Relaxed structures: PbSnTe2

In PbSnTe2, one Sn atom in 6 was replaced by Al, Ga or Sb. All runs used one cell of 24 atoms, in which the atoms and the lattice relaxed.

PbSnTe2 (Amm2), relaxed in optB88-vdW (CP2K):
{"group": "Amm2", "cell": {"a": 4.739, "b": 4.632, "c": 13.05}, "sites": [["Pb", "2b", 0.5, 0, 0.3653], ["Sn", "2a", 0, 0, 0.6392], ["Te", "2a", 0, 0, 0.8652], ["Te", "2b", 0.5, 0, 0.1303]]}

Al substituting for Sn in PbSnTe2 (Amm2), 1 in 6, relaxed in r2SCAN+rVV10 (VASP):
{"group": "Imm2", "cell": {"a": 9.096, "b": 13.499, "c": 12.724}, "sites": [["Al", "2a", 0, 0, 0.6722], ["Pb", "4c", 0.2455, 0.5, 0.8809], ["Pb", "8e", 0.2473, 0.3337, 0.3791], ["Sn", "2b", 0, 0.5, 0.1226], ["Sn", "4d", 0, 0.1534, 0.1227], ["Sn", "4d", 0, 0.3189, 0.6225], ["Te", "2a", 0, 0, 0.8782], ["Te", "2b", 0, 0.5, 0.3514], ["Te", "4c", 0.2439, 0, 0.1352], ["Te", "4d", 0, 0.1693, 0.3495], ["Te", "4d", 0, 0.3336, 0.8518], ["Te", "8e", 0.2193, 0.1457, 0.6335]]}

Al substituting for Sn in PbSnTe2 (Amm2), 1 in 6, relaxed in rev-vdW-DF2 (VASP):
{"group": "Imm2", "cell": {"a": 9.151, "b": 13.47, "c": 12.643}, "sites": [["Al", "2a", 0, 0, 0.6698], ["Pb", "4c", 0.2469, 0.5, 0.8829], ["Pb", "8e", 0.2479, 0.3336, 0.3797], ["Sn", "2b", 0, 0.5, 0.1218], ["Sn", "4d", 0, 0.1589, 0.1212], ["Sn", "4d", 0, 0.3242, 0.6214], ["Te", "2a", 0, 0, 0.879], ["Te", "2b", 0, 0.5, 0.3543], ["Te", "4c", 0.243, 0, 0.1338], ["Te", "4d", 0, 0.1692, 0.3521], ["Te", "4d", 0, 0.3338, 0.8548], ["Te", "8e", 0.2206, 0.1473, 0.6309]]}

Al substituting for Sn in PbSnTe2 (Amm2), 1 in 6, relaxed in optB88-vdW (CP2K):
{"group": "Imm2", "cell": {"a": 9.436, "b": 13.745, "c": 13.081}, "sites": [["Al", "2a", 0, 0, 0.6746], ["Pb", "4c", 0.2478, 0.5, 0.8735], ["Pb", "8e", 0.2485, 0.3344, 0.3716], ["Sn", "2b", 0, 0.5, 0.1286], ["Sn", "4d", 0, 0.1546, 0.1279], ["Sn", "4d", 0, 0.3195, 0.6306], ["Te", "2a", 0, 0, 0.8773], ["Te", "2b", 0, 0.5, 0.3552], ["Te", "4c", 0.2401, 0, 0.1325], ["Te", "4d", 0, 0.1705, 0.3524], ["Te", "4d", 0, 0.3348, 0.8574], ["Te", "8e", 0.2148, 0.1437, 0.6324]]}

Ga substituting for Sn in PbSnTe2 (Amm2), 1 in 6, relaxed in r2SCAN+rVV10 (VASP):
{"group": "Imm2", "cell": {"a": 9.122, "b": 13.536, "c": 12.596}, "sites": [["Ga", "2a", 0, 0, 0.348], ["Pb", "4c", 0.2466, 0, 0.6226], ["Pb", "8e", 0.2475, 0.1658, 0.1281], ["Sn", "2b", 0, 0.5, 0.8689], ["Sn", "4d", 0, 0.1721, 0.8696], ["Sn", "4d", 0, 0.3339, 0.3695], ["Te", "2a", 0, 0, 0.1306], ["Te", "2b", 0, 0.5, 0.6395], ["Te", "4c", 0.2447, 0, 0.8657], ["Te", "4d", 0, 0.1693, 0.6407], ["Te", "4d", 0, 0.3349, 0.14], ["Te", "8e", 0.2416, 0.1624, 0.3712]]}

Ga substituting for Sn in PbSnTe2 (Amm2), 1 in 6, relaxed in rev-vdW-DF2 (VASP):
{"group": "Imm2", "cell": {"a": 9.189, "b": 13.539, "c": 12.525}, "sites": [["Ga", "2a", 0, 0, 0.6507], ["Pb", "4c", 0.2461, 0, 0.3797], ["Pb", "8e", 0.2474, 0.166, 0.8721], ["Sn", "2b", 0, 0.5, 0.131], ["Sn", "4d", 0, 0.1727, 0.128], ["Sn", "4d", 0, 0.3355, 0.6289], ["Te", "2a", 0, 0, 0.8731], ["Te", "2b", 0, 0.5, 0.3648], ["Te", "4c", 0.2453, 0, 0.1332], ["Te", "4d", 0, 0.1694, 0.3612], ["Te", "4d", 0, 0.3351, 0.8627], ["Te", "8e", 0.2423, 0.1626, 0.6261]]}

Ga substituting for Sn in PbSnTe2 (Amm2), 1 in 6, relaxed in optB88-vdW (CP2K):
{"group": "Imm2", "cell": {"a": 9.359, "b": 13.899, "c": 13.047}, "sites": [["Ga", "2a", 0, 0, 0.6434], ["Pb", "4c", 0.244, 0, 0.3679], ["Pb", "8e", 0.2452, 0.1648, 0.864], ["Sn", "2b", 0, 0.5, 0.1401], ["Sn", "4d", 0, 0.1795, 0.1391], ["Sn", "4d", 0, 0.3403, 0.6397], ["Te", "2a", 0, 0, 0.8647], ["Te", "2b", 0, 0.5, 0.3665], ["Te", "4c", 0.2489, 0.5, 0.6315], ["Te", "4d", 0, 0.1689, 0.3653], ["Te", "4d", 0, 0.3342, 0.866], ["Te", "8e", 0.2487, 0.165, 0.6276]]}

Sb substituting for Sn in PbSnTe2 (Amm2), 1 in 6, relaxed in r2SCAN+rVV10 (VASP):
{"group": "Imm2", "cell": {"a": 9.196, "b": 13.485, "c": 12.542}, "sites": [["Pb", "4c", 0.2494, 0, 0.3816], ["Pb", "8e", 0.2492, 0.3328, 0.3815], ["Sb", "2a", 0, 0, 0.6296], ["Sn", "2b", 0, 0.5, 0.1271], ["Sn", "4d", 0, 0.1599, 0.1252], ["Sn", "4d", 0, 0.3282, 0.6273], ["Te", "2a", 0, 0, 0.8583], ["Te", "2b", 0, 0.5, 0.3574], ["Te", "4c", 0.2455, 0, 0.1337], ["Te", "4d", 0, 0.1673, 0.3561], ["Te", "4d", 0, 0.3343, 0.8574], ["Te", "8e", 0.2439, 0.1631, 0.6347]]}

Sb substituting for Sn in PbSnTe2 (Amm2), 1 in 6, relaxed in rev-vdW-DF2 (VASP):
{"group": "Imm2", "cell": {"a": 9.238, "b": 13.499, "c": 12.492}, "sites": [["Pb", "4c", 0.249, 0, 0.3825], ["Pb", "8e", 0.2493, 0.3328, 0.3828], ["Sb", "2a", 0, 0, 0.6281], ["Sn", "2b", 0, 0.5, 0.1257], ["Sn", "4d", 0, 0.1621, 0.1237], ["Sn", "4d", 0, 0.33, 0.626], ["Te", "2a", 0, 0, 0.8599], ["Te", "2b", 0, 0.5, 0.3596], ["Te", "4c", 0.2461, 0, 0.1317], ["Te", "4d", 0, 0.1673, 0.3582], ["Te", "4d", 0, 0.3343, 0.8597], ["Te", "8e", 0.2442, 0.1632, 0.633]]}

Sb substituting for Sn in PbSnTe2 (Amm2), 1 in 6, relaxed in optB88-vdW (CP2K):
{"group": "Imm2", "cell": {"a": 9.403, "b": 13.895, "c": 13.026}, "sites": [["Pb", "4c", 0.2497, 0, 0.6267], ["Pb", "8e", 0.2491, 0.3327, 0.6265], ["Sb", "2a", 0, 0, 0.3658], ["Sn", "2b", 0, 0.5, 0.8642], ["Sn", "4d", 0, 0.156, 0.8691], ["Sn", "4d", 0, 0.3235, 0.3658], ["Te", "2a", 0, 0, 0.1386], ["Te", "2b", 0, 0.5, 0.6384], ["Te", "4c", 0.2435, 0, 0.8679], ["Te", "4d", 0, 0.1673, 0.6411], ["Te", "4d", 0, 0.334, 0.1394], ["Te", "8e", 0.2418, 0.1616, 0.3667]]}
